Orthorhombic Sr2Cu2Ag from first principles

Sr2Cu2Ag was derived from Sr2Cu2Zn (Immm) by replacing Zn by Ag.

Method
We optimised the atoms and lattice with plane-wave r2SCAN in our DFT code, keeping the symmetry. For comparison we relaxed it with PBEsol (our DFT code).

Computing times, on virtual CPUs of a shared AMD EPYC server
Method | k-points | One run
r2SCAN (our DFT code) | 10×10×10 | 66 s on 1 CPU
PBEsol (our DFT code) | 10×10×10 | 63 s on 1 CPU
rSCAN (GPAW) | 10×10×10 | not given
HSE06 (our DFT code) | 8×8×8 | 49 s on 8 CPUs
One run is the wall time to compute the 5-atom cell from scratch, at fixed geometry with those k-points, plus any analysis of its bands, orbitals and charges, which differs between methods.

The plasma energy is the unscreened one, from the bands' slopes on the Fermi surface, which was sampled on a fine grid of its own, and not on the k-mesh. It is not the plasmon's energy, which is shifted by transitions between bands. Among metals that have been measured, Drude fits to optical data mostly come within 10% of such values for simple and noble metals. They are up to about 40% lower for transition metals and their compounds, and lower still for strongly correlated ones. The mean over directions is a root mean square. The resistivity is only the part that phonons cause in a perfect, ordered crystal, by the Boltzmann equation with harmonic phonons and no thermal expansion. In tests, half of 74 compounds measured 1.1 to 2 times r2SCAN's value, or 1.2 to 2.1 times PBEsol's, in part from their defects. A quarter measured more, carbides often several times as much, and a few about a third less than was computed. The mean over directions is the inverse of the mean conductivity, and is near a polycrystal's value.

Structure
The crystal is orthorhombic (Immm). Its primitive cell in POSCAR format:
Sr2Cu2Ag
1.0
-2.3538 2.668 4.7696
2.3538 -2.668 4.7696
2.3538 2.668 -4.7696
Cu Ag Sr
2 1 2
Direct
0.2547 0 0.2547
0.7453 0 0.7453
0 0.5 0.5
0.3055 0.3055 0
0.6945 0.6945 0

Properties
Formation energy (eV/atom): r2SCAN gives −0.074, PBEsol gives −0.082
Volume per atom (Å³): r2SCAN gives 23.96, PBEsol gives 23.06
Resistivity from phonons at 300 K (mean over directions), in μΩ cm: r2SCAN gives 27.8, PBEsol gives 24.2
Drude plasma energy (mean over directions), in eV: r2SCAN gives 3.95, PBEsol gives 3.85

It has no band gap in r2SCAN. It has none in HSE06 either.

Stability
At 0 K, r2SCAN finds no imaginary vibration in a supercell of 320 atoms.